Relaxed structures: Au3Ag

In Au3Ag, one Ag atom in 8 was replaced by Mg, Cd or Pb. All runs used one cell of 32 atoms, in which the atoms and the lattice relaxed.

Mg substituting for Ag in Au3Ag (Pm-3m), 1 in 8, relaxed in r2SCAN (VASP):
{"group": "Pm-3m", "cell": {"a": 8.237}, "sites": [["Ag", "1b", 0.5, 0.5, 0.5], ["Ag", "3c", 0, 0.5, 0.5], ["Ag", "3d", 0, 0, 0.5], ["Au", "12i", 0, 0.2482, 0.2482], ["Au", "12j", 0.2501, 0.2501, 0.5], ["Mg", "1a", 0, 0, 0]]}

Mg substituting for Ag in Au3Ag (Pm-3m), 1 in 8, relaxed in PBEsol (VASP):
{"group": "Pm-3m", "cell": {"a": 8.144}, "sites": [["Ag", "1b", 0.5, 0.5, 0.5], ["Ag", "3c", 0, 0.5, 0.5], ["Ag", "3d", 0, 0, 0.5], ["Au", "12i", 0, 0.2488, 0.2488], ["Au", "12j", 0.2502, 0.2502, 0.5], ["Mg", "1a", 0, 0, 0]]}

Cd substituting for Ag in Au3Ag (Pm-3m), 1 in 8, relaxed in r2SCAN (VASP):
{"group": "Pm-3m", "cell": {"a": 8.253}, "sites": [["Ag", "1b", 0.5, 0.5, 0.5], ["Ag", "3c", 0, 0.5, 0.5], ["Ag", "3d", 0, 0, 0.5], ["Au", "12i", 0, 0.2509, 0.2509], ["Au", "12j", 0.2503, 0.2503, 0.5], ["Cd", "1a", 0, 0, 0]]}

Cd substituting for Ag in Au3Ag (Pm-3m), 1 in 8, relaxed in PBEsol (VASP):
{"group": "Pm-3m", "cell": {"a": 8.157}, "sites": [["Ag", "1b", 0.5, 0.5, 0.5], ["Ag", "3c", 0, 0.5, 0.5], ["Ag", "3d", 0, 0, 0.5], ["Au", "12i", 0, 0.2511, 0.2511], ["Au", "12j", 0.2503, 0.2503, 0.5], ["Cd", "1a", 0, 0, 0]]}

Pb substituting for Ag in Au3Ag (Pm-3m), 1 in 8, relaxed in r2SCAN (VASP):
{"group": "Pm-3m", "cell": {"a": 8.291}, "sites": [["Ag", "1b", 0.5, 0.5, 0.5], ["Ag", "3c", 0, 0.5, 0.5], ["Ag", "3d", 0, 0, 0.5], ["Au", "12i", 0, 0.256, 0.256], ["Au", "12j", 0.2513, 0.2513, 0.5], ["Pb", "1a", 0, 0, 0]]}

Pb substituting for Ag in Au3Ag (Pm-3m), 1 in 8, relaxed in PBEsol (VASP):
{"group": "Pm-3m", "cell": {"a": 8.191}, "sites": [["Ag", "1b", 0.5, 0.5, 0.5], ["Ag", "3c", 0, 0.5, 0.5], ["Ag", "3d", 0, 0, 0.5], ["Au", "12i", 0, 0.2555, 0.2555], ["Au", "12j", 0.2512, 0.2512, 0.5], ["Pb", "1a", 0, 0, 0]]}
